Relaxed structures: CdSbP

In CdSbP, every Sb atom was replaced by As or Bi. Each began in the structure of CdSbP, and the atoms and the lattice relaxed within its symmetry.

CdBiP (C2), held on the lattice of CdSbP, relaxed in r2SCAN:
{"group": "C2", "cell": {"a": 4.771, "b": 11.599, "c": 6.269, "beta": 111.41}, "sites": [["Bi", "4c", 0.0142, 0.6589, 0.7671], ["Cd", "2a", 0, 0.9958, 0], ["Cd", "2b", 0, 0.3237, 0.5], ["P", "4c", 0.191, 0.3571, 0.1657]]}

CdBiP (C2), held on the lattice of CdSbP, relaxed in PBEsol:
{"group": "C2", "cell": {"a": 4.709, "b": 11.416, "c": 6.189, "beta": 111.56}, "sites": [["Bi", "4c", 0.0007, 0.6547, 0.2411], ["Cd", "2a", 0, 0.9964, 0], ["Cd", "2b", 0, 0.3352, 0.5], ["P", "4c", 0.196, 0.3552, 0.1671]]}
